BaAg2TiSSe3 (Cm)

This crystal was built from BaAg2GeSSe3 (Cm) by replacing Ge by Ti.

We optimised the atoms and lattice with plane-wave r2SCAN in VASP, keeping the symmetry. We then ran the hybrid HSE06 (VASP) on the result. For comparison we relaxed it with PBEsol (GPAW).

Computing times, on virtual CPUs of a shared Intel Xeon server
Method | k-points | One run
r2SCAN (VASP) | 7×7×7 | not given
PBEsol (GPAW) | 7×7×7 | 4 min on 8 CPUs
r2SCAN-L (VASP) | 7×7×7 | not given
HSE06 (VASP) | 4×4×4 | not given
One run is the wall time to compute the 8-atom cell from scratch, at fixed geometry with those k-points, plus any analysis of its bands, orbitals and charges, which differs between methods.

A machine-learned potential finds that this structure, once disturbed, distorts and gains at least 17 meV per atom. The formation energy's elemental references include the S8 molecule. Optical values are for the mean permittivity over polarisations, from direct transitions, broadened by 0.1 eV or more, and lack excitons, local fields and phonons. They have a k-mesh of their own (10×10×10), which can leave them a few per cent off. For HSE06 they come from the transitions of r2SCAN, all moved by the difference between the direct gaps, which can jump by a few tenths of an eV where that gap changes its k-point or its bands. The onset of absorption is not the band gap. In tests on known crystals, it was typically 23% too low in PBEsol and 8% too low in r2SCAN, but 9% too high with the hybrid HSE06.

Property | r2SCAN | HSE06 | PBEsol
Band gap (eV) | 0.58 | 1.20 | 0.24
Formation energy (eV/atom) | −1.158 | n/a | −0.941
Volume per atom (Å³) | 26.46 | n/a | 25.34
Onset of strong absorption (10 per μm), in eV | 1.63 | 2.07 | 1.30
Reflectance at 589 nm (%) | 27.6 | 27.8 | 27.4
Refractive index at 589 nm | 2.91 | 3.13 | 2.98

In r2SCAN the gap is direct; the valence edge is mainly Se p and Ag d; the conduction edge is mainly Ti d.

At 0 K, the machine-learned potential MACE-MPA-0 finds a vibration that is very soft or unstable.

The crystal is monoclinic (Cm). Its primitive cell in fractional coordinates:
a, b, c = 6.573, 6.573, 6.483 Å; α, β, γ = 114.39°, 114.39°, 99.88°
S 0.0266 0.0266 0.8874
Ti 0.9985 0.9985 0.5164
Se 0.6434 0.6434 0.1156
Se 0.9635 0.3535 0.5072
Se 0.3535 0.9635 0.5072
Ag 0.7625 0.2488 0.0013
Ag 0.2488 0.7625 0.0013
Ba 0.4902 0.4902 0.4919